Relaxed structures: Ba2Pb4HfO8

Hydrostatic pressure was applied to Ba2Pb4HfO8. The atoms and the lattice relaxed at each pressure.

Ba2Pb4HfO8 (I4/mmm), unstable to distortion according to a learned potential, relaxed in PBEsol (Quantum ESPRESSO):
{"group": "I4/mmm", "cell": {"a": 7.322, "c": 10.426}, "sites": [["Ba", "4c", 0, 0.5, 0], ["Hf", "2a", 0, 0, 0], ["O", "4d", 0, 0.5, 0.25], ["O", "4e", 0, 0, 0.2064], ["O", "8h", 0.2035, 0.2035, 0], ["Pb", "8f", 0.25, 0.25, 0.25]]}

Ba2Pb4HfO8 (I4/mmm), unstable to distortion according to a learned potential, relaxed in SG4 (VASP):
{"group": "I4/mmm", "cell": {"a": 7.307, "c": 10.4}, "sites": [["Ba", "4c", 0, 0.5, 0], ["Hf", "2a", 0, 0, 0], ["O", "4d", 0, 0.5, 0.25], ["O", "4e", 0, 0, 0.2061], ["O", "8h", 0.2035, 0.2035, 0], ["Pb", "8f", 0.25, 0.25, 0.25]]}

Ba2Pb4HfO8 (I4/mmm), at 3 GPa, relaxed in HSE06 (VASP):
{"group": "I4/mmm", "cell": {"a": 7.276, "c": 10.343}, "sites": [["Ba", "4c", 0, 0.5, 0], ["Hf", "2a", 0, 0, 0], ["O", "4d", 0, 0.5, 0.25], ["O", "4e", 0, 0, 0.2067], ["O", "8h", 0.2036, 0.2036, 0], ["Pb", "8f", 0.25, 0.25, 0.25]]}

Ba2Pb4HfO8 (I4/mmm), at 3 GPa, relaxed in PBEsol (Quantum ESPRESSO):
{"group": "I4/mmm", "cell": {"a": 7.251, "c": 10.309}, "sites": [["Ba", "4c", 0, 0.5, 0], ["Hf", "2a", 0, 0, 0], ["O", "4d", 0, 0.5, 0.25], ["O", "4e", 0, 0, 0.208], ["O", "8h", 0.2047, 0.2047, 0], ["Pb", "8f", 0.25, 0.25, 0.25]]}

Ba2Pb4HfO8 (I4/mmm), at 3 GPa, relaxed in r2SCAN (VASP):
{"group": "I4/mmm", "cell": {"a": 7.288, "c": 10.364}, "sites": [["Ba", "4c", 0, 0.5, 0], ["Hf", "2a", 0, 0, 0], ["O", "4d", 0, 0.5, 0.25], ["O", "4e", 0, 0, 0.2064], ["O", "8h", 0.2034, 0.2034, 0], ["Pb", "8f", 0.25, 0.25, 0.25]]}

Ba2Pb4HfO8 (I4/mmm), at 3 GPa, relaxed in SG4 (VASP):
{"group": "I4/mmm", "cell": {"a": 7.235, "c": 10.283}, "sites": [["Ba", "4c", 0, 0.5, 0], ["Hf", "2a", 0, 0, 0], ["O", "4d", 0, 0.5, 0.25], ["O", "4e", 0, 0, 0.2077], ["O", "8h", 0.2047, 0.2047, 0], ["Pb", "8f", 0.25, 0.25, 0.25]]}

Ba2Pb4HfO8 (I4/mmm), at 6 GPa, relaxed in HSE06 (VASP):
{"group": "I4/mmm", "cell": {"a": 7.213, "c": 10.242}, "sites": [["Ba", "4c", 0, 0.5, 0], ["Hf", "2a", 0, 0, 0], ["O", "4d", 0, 0.5, 0.25], ["O", "4e", 0, 0, 0.2079], ["O", "8h", 0.2046, 0.2046, 0], ["Pb", "8f", 0.25, 0.25, 0.25]]}

Ba2Pb4HfO8 (I4/mmm), at 6 GPa, relaxed in PBEsol (Quantum ESPRESSO):
{"group": "I4/mmm", "cell": {"a": 7.188, "c": 10.208}, "sites": [["Ba", "4c", 0, 0.5, 0], ["Hf", "2a", 0, 0, 0], ["O", "4d", 0, 0.5, 0.25], ["O", "4e", 0, 0, 0.2093], ["O", "8h", 0.2057, 0.2057, 0], ["Pb", "8f", 0.25, 0.25, 0.25]]}

Ba2Pb4HfO8 (I4/mmm), at 6 GPa, relaxed in r2SCAN (VASP):
{"group": "I4/mmm", "cell": {"a": 7.225, "c": 10.262}, "sites": [["Ba", "4c", 0, 0.5, 0], ["Hf", "2a", 0, 0, 0], ["O", "4d", 0, 0.5, 0.25], ["O", "4e", 0, 0, 0.2077], ["O", "8h", 0.2044, 0.2044, 0], ["Pb", "8f", 0.25, 0.25, 0.25]]}

Ba2Pb4HfO8 (I4/mmm), at 6 GPa, relaxed in SG4 (VASP):
{"group": "I4/mmm", "cell": {"a": 7.172, "c": 10.181}, "sites": [["Ba", "4c", 0, 0.5, 0], ["Hf", "2a", 0, 0, 0], ["O", "4d", 0, 0.5, 0.25], ["O", "4e", 0, 0, 0.2091], ["O", "8h", 0.2057, 0.2057, 0], ["Pb", "8f", 0.25, 0.25, 0.25]]}

Ba2Pb4HfO8 (I4/mmm), at 9 GPa, relaxed in HSE06 (VASP):
{"group": "I4/mmm", "cell": {"a": 7.157, "c": 10.153}, "sites": [["Ba", "4c", 0, 0.5, 0], ["Hf", "2a", 0, 0, 0], ["O", "4d", 0, 0.5, 0.25], ["O", "4e", 0, 0, 0.2091], ["O", "8h", 0.2055, 0.2055, 0], ["Pb", "8f", 0.25, 0.25, 0.25]]}

Ba2Pb4HfO8 (I4/mmm), at 9 GPa, relaxed in PBEsol (Quantum ESPRESSO):
{"group": "I4/mmm", "cell": {"a": 7.132, "c": 10.12}, "sites": [["Ba", "4c", 0, 0.5, 0], ["Hf", "2a", 0, 0, 0], ["O", "4d", 0, 0.5, 0.25], ["O", "4e", 0, 0, 0.2105], ["O", "8h", 0.2066, 0.2066, 0], ["Pb", "8f", 0.25, 0.25, 0.25]]}

Ba2Pb4HfO8 (I4/mmm), at 9 GPa, relaxed in r2SCAN (VASP):
{"group": "I4/mmm", "cell": {"a": 7.168, "c": 10.172}, "sites": [["Ba", "4c", 0, 0.5, 0], ["Hf", "2a", 0, 0, 0], ["O", "4d", 0, 0.5, 0.25], ["O", "4e", 0, 0, 0.2089], ["O", "8h", 0.2053, 0.2053, 0], ["Pb", "8f", 0.25, 0.25, 0.25]]}

Ba2Pb4HfO8 (I4/mmm), at 9 GPa, relaxed in SG4 (VASP):
{"group": "I4/mmm", "cell": {"a": 7.116, "c": 10.092}, "sites": [["Ba", "4c", 0, 0.5, 0], ["Hf", "2a", 0, 0, 0], ["O", "4d", 0, 0.5, 0.25], ["O", "4e", 0, 0, 0.2103], ["O", "8h", 0.2066, 0.2066, 0], ["Pb", "8f", 0.25, 0.25, 0.25]]}
